Relaxed structures: Ti2SiGe

In Ti2SiGe, one Si atom in 8 (site 1 of 4) was replaced by Zn or As. All runs used one cell of 32 atoms, in which the atoms and the lattice relaxed.

Zn substituting for Si (site 1 of 4) in Ti2SiGe (Pm), 1 in 8, relaxed in PBEsol:
32
Lattice="0 -7.3102 0 7.501 0 -0.3589 -0.4317 3.6551 8.7652" pbc="T T T"
Ti 7.376 -3.655 -0.173
Si 1.784 -5.44 0.137
Ti 3.708 -3.655 0.081
Si 1.784 -1.871 0.137
Ti 3.592 0 0.073
Ge 5.523 -5.52 0.182
Ge 5.523 -1.79 0.182
Ti -0.006 0 0.27
Ti 3.556 -5.436 2.24
Si 5.478 -3.655 2.232
Ti 3.556 -1.874 2.24
Zn 5.489 0 2.194
Ge 1.739 -3.655 2.325
Ge 1.738 0 2.317
Ti -0.072 -5.431 2.44
Ti -0.072 -1.879 2.44
Si 5.48 -1.789 4.106
Si 5.48 1.789 4.106
Ti 7.267 -3.655 4.244
Ti 3.64 -3.655 4.434
Ti 3.505 0 4.359
Si 1.708 -1.873 4.556
Ti -0.111 0 4.586
Si 1.708 1.873 4.556
Ge 5.363 0 6.286
Ti 7.157 -1.854 6.383
Ti 7.157 1.854 6.383
Ge 1.606 -3.655 6.61
Ge 5.297 -3.655 6.588
Ti 3.492 -1.796 6.645
Ti 3.492 1.796 6.645
Ge 1.547 0 6.753

As substituting for Si (site 1 of 4) in Ti2SiGe (Pm), 1 in 8, relaxed in PBEsol:
32
Lattice="0 -7.2631 0 7.4576 0 -0.3469 -0.4128 3.6315 8.8986" pbc="T T T"
Ge 5.599 -5.418 -0.106
Ge 5.599 -1.845 -0.106
Ti 3.705 -3.632 0.096
Ti 3.729 0 0.064
Si 1.868 -5.46 0.155
Ti 0.042 -3.632 0.207
Si 1.868 -1.803 0.155
Ti 0.001 0 0.189
Ti 7.256 -5.434 2.108
Ti 7.256 -1.829 2.108
Ti 3.63 -5.446 2.293
Ge 1.72 -3.632 2.341
Ti 3.63 -1.817 2.293
As 5.438 0 2.268
Si 5.417 -3.632 2.435
Ge 1.708 0 2.383
Ti 7.204 0 4.339
Ti 3.43 -3.632 4.479
Si 5.379 -1.883 4.459
Si 1.649 -1.767 4.54
Ti 3.556 0 4.488
Si 1.649 1.767 4.54
Si 5.379 1.883 4.459
Ti -0.125 -3.632 4.678
Ge 5.313 -3.632 6.501
Ge 5.291 0 6.593
Ti 3.399 -1.825 6.706
Ti 3.399 1.825 6.706
Ge 1.58 0 6.786
Ge 1.555 -3.632 6.868
Ti -0.274 -1.806 6.891
Ti -0.274 1.806 6.891
